Relaxed structures: SrCaZnN2

In SrCaZnN2, every Ca atom was replaced by Mg or Ba. Each began in the structure of SrCaZnN2, and the atoms and the lattice relaxed within its symmetry.

SrCaZnN2 (I4mm), relaxed in MS1 (VASP):
{"group": "I4mm", "cell": {"a": 3.751, "c": 12.679}, "sites": [["Ca", "2a", 0, 0, 0.6795], ["N", "2a", 0, 0, 0.1978], ["N", "2a", 0, 0, 0.486], ["Sr", "2a", 0, 0, 0.9994], ["Zn", "2a", 0, 0, 0.3417]]}

SrMgZnN2 (I4mm), unstable to distortion according to a learned potential, relaxed in PBEsol (Quantum ESPRESSO):
{"group": "I4mm", "cell": {"a": 3.593, "c": 12.291}, "sites": [["Mg", "2a", 0, 0, 0.6678], ["N", "2a", 0, 0, 0.1972], ["N", "2a", 0, 0, 0.4927], ["Sr", "2a", 0, 0, 0.0023], ["Zn", "2a", 0, 0, 0.3445]]}

SrMgZnN2 (I4mm), unstable to distortion according to a learned potential, relaxed in MS1 (VASP):
{"group": "I4mm", "cell": {"a": 3.644, "c": 12.319}, "sites": [["Mg", "2a", 0, 0, 0.6668], ["N", "2a", 0, 0, 0.1979], ["N", "2a", 0, 0, 0.4935], ["Sr", "2a", 0, 0, 0.001], ["Zn", "2a", 0, 0, 0.3451]]}

SrBaZnN2 (I4mm), relaxed in MS1 (VASP):
{"group": "I4mm", "cell": {"a": 4.039, "c": 12.872}, "sites": [["Ba", "2a", 0, 0, 0.6848], ["N", "2a", 0, 0, 0.1984], ["N", "2a", 0, 0, 0.4822], ["Sr", "2a", 0, 0, 0.9989], ["Zn", "2a", 0, 0, 0.3401]]}
